CaHg5 (P6/mmm)

This crystal was modelled from CaZn5 (P6/mmm) by replacing Zn by Hg.

Method
Structure relaxed by PBEsol in the program VASP. Relaxed separately: the machine-learned potential PET-OMAD-S.

Computing times, on virtual CPUs of a shared server
Method | k-points | One run
PBEsol (VASP) | 8×8×8 | 97 s on 1 CPU
r2SCAN (VASP) | 8×8×8 | 9 min on 2 CPUs
PET-OMAD-S | n/a | under 1 s on 1 CPU
One run is the wall time to compute the 6-atom cell from scratch, at fixed geometry with those k-points, plus any analysis of its bands, orbitals and charges, which differs between methods.

A machine-learned potential finds that this structure, once disturbed, distorts and gains at least 124 meV per atom. The density of states is a broadened average over interpolated bands, and can be 20% or more from the value at the Fermi level itself. PBEsol: This metal's shear constants change too much with the k-mesh or smearing to give.

Structure
data_CaHg5
_symmetry_space_group_name_H-M 'P6/mmm'
_symmetry_Int_Tables_number 191
_cell_length_a 5.768
_cell_length_b 5.768
_cell_length_c 5.273
_cell_angle_alpha 90
_cell_angle_beta 90
_cell_angle_gamma 120
loop_
_atom_site_label
_atom_site_fract_x
_atom_site_fract_y
_atom_site_fract_z
Ca1 0 0 0
Hg1 0 0.5 0.5
Hg2 0.3333 0.6667 0

Stability
At 0 K, PBEsol finds it unstable, with imaginary vibration at the zone centre (down to 40i cm⁻¹).

Properties
Property | PBEsol | PET-OMAD-S
Formation energy (eV/atom) | −0.190 | −0.195
Volume per atom (Å³) | 25.32 | 25.31
Bulk modulus (GPa) | 44 | n/a
Density of states at E_F (states/eV per atom) | 0.38 | n/a
Highest phonon at Γ (cm⁻¹) | 157 | 157

It has no band gap in PBEsol.